Orthorhombic CdHgOSe from first principles

The starting structure is a calculated one from the Open Quantum Materials Database.

How was it computed?
Structure relaxed by r2SCAN in our DFT code. Also run on that structure: GAM (VASP). Relaxed separately: PBEsol (our DFT code) and the machine-learned potential MACE-MPA-0.

Computing times, on virtual CPUs of a shared AMD EPYC server
Method | k-points | One run
r2SCAN (our DFT code) | 5×4×5 | 2.9 min on 2 CPUs
r2SCAN (VASP) | 5×4×5 | not given
PBEsol (our DFT code) | 5×4×5 | 2.3 min on 1 CPU
GAM (VASP) | 5×4×5 | not given
r2SCAN+rVV10 (our DFT code) | 5×4×5 | 89 s on 2 CPUs
HSE06 (our DFT code) | 5×4×5 | 4.1 min on 12 CPUs
MACE-MPA-0 | n/a | under 1 s on 1 CPU
One run is the wall time to compute the 16-atom cell from scratch, at fixed geometry with those k-points, plus any analysis of its bands, orbitals and charges, which differs between methods.

GAM is a nonseparable gradient functional of the Minnesota family, made for molecules, including those with transition metals. The density of states is a broadened average over interpolated bands, and can be 20% or more from the value at the Fermi level itself.

What does the calculation predict?
Property | r2SCAN | PBEsol | MACE-MPA-0 | GAM
Formation energy (eV/atom) | −0.631 | −0.529 | −0.589 | n/a
Volume per atom (Å³) | 21.47 | 21.14 | 22.61 | n/a
Bulk modulus (GPa) | n/a | 61 | 63 | n/a
Density of states within 0.4 eV of E_F (states/eV per atom) | 0.24 | 0.24 | n/a | 0.28
Shear modulus (GPa) | n/a | 13 | 14 | n/a
Debye temperature from elasticity (K) | n/a | 155 | 162 | n/a
Highest phonon at Γ (cm⁻¹) | n/a | 439 | 408 | n/a

It has no band gap in r2SCAN, and the states at the Fermi level are mainly Se p.

What is known of its stability?
At 0 K, PBEsol finds no imaginary vibration at the zone centre.

Where are the atoms?
data_CdHgOSe
_symmetry_space_group_name_H-M 'Pca21'
_symmetry_Int_Tables_number 29
_cell_length_a 6.702
_cell_length_b 7.966
_cell_length_c 6.433
_cell_angle_alpha 90
_cell_angle_beta 90
_cell_angle_gamma 90
loop_
_atom_site_label
_atom_site_fract_x
_atom_site_fract_y
_atom_site_fract_z
O1 0.0879 0.5961 0.4463
Se1 0.0698 0.1653 0.4219
Cd1 0.123 0.5763 0.1079
Hg1 0.4728 0.1407 0.4998